Crystal record: In5GaP4Sb2 (Pm)

The starting structure is that of InP (F-43m), with 1/3 of the P replaced by Sb and 1/6 of the In replaced by Ga in one ordered arrangement.

How was it computed?
VASP relaxed the cell in r2SCAN, with PBE PAW potentials (P, Ga_d, In_d, Sb), a 520 eV cutoff, Gaussian smearing of 0.02 eV. That geometry also served for the hybrid HSE06 (VASP). A copy was also relaxed with PBEsol (VASP).

Computing times, on virtual CPUs of a shared Intel Xeon server
Method | k-points | One run
r2SCAN (VASP) | 4×6×3 | 3.9 min on 6 CPUs
PBEsol (VASP) | 4×6×3 | 3.3 min on 2 CPUs
SCAN (VASP) | 4×6×3 | 16 min on 2 CPUs
HSE06 (VASP) | 2×4×2 | 7.4 min on 16 CPUs
One run is the wall time to compute the 12-atom cell from scratch, at fixed geometry with those k-points, plus any analysis of its bands, orbitals and charges, which differs between methods. Semilocal runs correct the energies, forces and stresses of HSE06 (VASP) for a coarse k-mesh, and a single run's time leaves them out.

Spin-orbit coupling is left out of the properties listed below, though the crystal holds Sb. The formation energy's elemental references include orthorhombic P. The HSE06 k-mesh is coarse, which can put its gap about 0.1 eV off.

Where are the atoms?
Monoclinic, Pm (No. 6), with a = 7.418 Å, b = 4.274 Å, c = 10.482 Å, β = 90.1°
P 1b (0.498, 1/2, 0.2449), 1a (0.002, 0, 0.2373), 1a (0.666, 0, 0.9281), 1b (0.167, 1/2, 0.9125)
Ga 1b (0.167, 1/2, 0.6863)
In 1a (0.002, 0, 0.9931), 1b (0.497, 1/2, 0.9998), 1a (0.331, 0, 0.3216), 1b (0.836, 1/2, 0.3143), 1a (0.666, 0, 0.6864)
Sb 1b (0.847, 1/2, 0.5840), 1a (0.320, 0, 0.5917)

Ga has 1 P at 2.37 and 3 Sb at 2.60 to 2.62 Å.

What does the calculation predict?
Band gap (eV): r2SCAN gives 0.00, HSE06 gives 0.27, PBEsol gives 0.00
Formation energy (eV/atom): r2SCAN gives −0.297, PBEsol gives −0.142
Volume per atom (Å³): r2SCAN gives 27.69, PBEsol gives 27.32

It has no band gap in r2SCAN.

What is known of its stability?
At 0 K, the machine-learned potential PET-OMAD-S finds no imaginary vibration in a supercell of 24 atoms.